Relaxed structures: ZrFe2

One point defect at a time was put into ZrFe2: Fe vacancy; Zr-on-Fe antisite; Fe-on-Zr antisite. The perfect cell has 24 atoms. Its lattice was held, and the atoms relaxed.

A neutral Fe vacancy in ZrFe2 (Fd-3m), 24-atom cell, spin-polarized, relaxed in PBEsol (VASP):
{"group": "R-3m", "cell": {"a": 9.784, "c": 11.983}, "sites": [["Fe", "9d", 0, 0.5, 0.5], ["Fe", "18f", 0, 0.251, 0], ["Fe", "18h", 0.082, 0.1639, 0.6671], ["Zr", "6c", 0, 0, 0.1243], ["Zr", "18h", 0.0007, 0.5004, 0.1245]]}

A neutral Zr-on-Fe antisite in ZrFe2 (Fd-3m), 24-atom cell, spin-polarized, relaxed in PBEsol (VASP):
{"group": "R-3m", "cell": {"a": 9.784, "c": 11.983}, "sites": [["Fe", "9d", 0, 0.5, 0.5], ["Fe", "18f", 0, 0.249, 0], ["Fe", "18h", 0.0867, 0.1733, 0.6715], ["Zr", "3b", 0, 0, 0.5], ["Zr", "6c", 0, 0, 0.1222], ["Zr", "18h", 0.0112, 0.5056, 0.8755]]}

A neutral Fe-on-Zr antisite in ZrFe2 (Fd-3m), 24-atom cell, spin-polarized, relaxed in PBEsol (VASP):
{"group": "P-43m", "cell": {"a": 6.918}, "sites": [["Fe", "1a", 0, 0, 0], ["Fe", "4e", 0.375, 0.375, 0.375], ["Fe", "12i", 0.1249, 0.1249, 0.3736], ["Zr", "3c", 0, 0.5, 0.5], ["Zr", "4e", 0.239, 0.239, 0.761]]}
